Relaxed structures: NaCl

In NaCl, every Na atom was replaced by Li or Tl. Each began in the structure of NaCl, and the atoms and the lattice relaxed within its symmetry.

NaCl (Fm-3m), relaxed in WC (SIESTA):
{"group": "Fm-3m", "cell": {"a": 5.628}, "sites": [["Cl", "4b", 0, 0, 0.5], ["Na", "4a", 0, 0, 0]]}

TlCl (Fm-3m), relaxed in r2SCAN (VASP):
{"group": "Fm-3m", "cell": {"a": 6.429}, "sites": [["Cl", "4b", 0, 0, 0.5], ["Tl", "4a", 0, 0, 0]]}

TlCl (Fm-3m), relaxed in WC (SIESTA):
{"group": "Fm-3m", "cell": {"a": 6.291}, "sites": [["Cl", "4b", 0, 0, 0.5], ["Tl", "4a", 0, 0, 0]]}
